Relaxed structures: Sc3Al2N5

In Sc3Al2N5, every Al atom was replaced by Y or In. Each began in the structure of Sc3Al2N5, and the atoms and the lattice relaxed within its symmetry.

Sc3Al2N5 (Immm), relaxed in PBEsol (Quantum ESPRESSO):
{"group": "Immm", "cell": {"a": 3.033, "b": 4.383, "c": 15.145}, "sites": [["Al", "4i", 0, 0, 0.2016], ["N", "2d", 0, 0.5, 0], ["N", "4j", 0, 0.5, 0.2088], ["N", "4j", 0, 0.5, 0.3934], ["Sc", "2a", 0, 0, 0], ["Sc", "4i", 0, 0, 0.3941]]}

Sc3Al2N5 (Immm), relaxed in LDA (ABINIT):
{"group": "Immm", "cell": {"a": 3.004, "b": 4.344, "c": 15.01}, "sites": [["Al", "4i", 0, 0, 0.2016], ["N", "2d", 0, 0.5, 0], ["N", "4j", 0, 0.5, 0.209], ["N", "4j", 0, 0.5, 0.3932], ["Sc", "2a", 0, 0, 0], ["Sc", "4i", 0, 0, 0.3939]]}

Sc3Al2N5 (Immm), relaxed in r2SCAN (VASP):
{"group": "Immm", "cell": {"a": 3.041, "b": 4.413, "c": 15.241}, "sites": [["Al", "4i", 0, 0, 0.2021], ["N", "2d", 0, 0.5, 0], ["N", "4j", 0, 0.5, 0.2096], ["N", "4j", 0, 0.5, 0.3923], ["Sc", "2a", 0, 0, 0], ["Sc", "4i", 0, 0, 0.3936]]}

Sc3In2N5 (Immm), relaxed in PBEsol (Quantum ESPRESSO):
{"group": "Immm", "cell": {"a": 3.224, "b": 4.544, "c": 15.97}, "sites": [["In", "4i", 0, 0, 0.1981], ["N", "2d", 0, 0.5, 0], ["N", "4j", 0, 0.5, 0.1971], ["N", "4j", 0, 0.5, 0.4053], ["Sc", "2a", 0, 0, 0], ["Sc", "4i", 0, 0, 0.401]]}

Sc3In2N5 (Immm), relaxed in LDA (ABINIT):
{"group": "Immm", "cell": {"a": 3.198, "b": 4.506, "c": 15.828}, "sites": [["In", "4i", 0, 0, 0.1978], ["N", "2d", 0, 0.5, 0], ["N", "4j", 0, 0.5, 0.1971], ["N", "4j", 0, 0.5, 0.4054], ["Sc", "2a", 0, 0, 0], ["Sc", "4i", 0, 0, 0.4009]]}
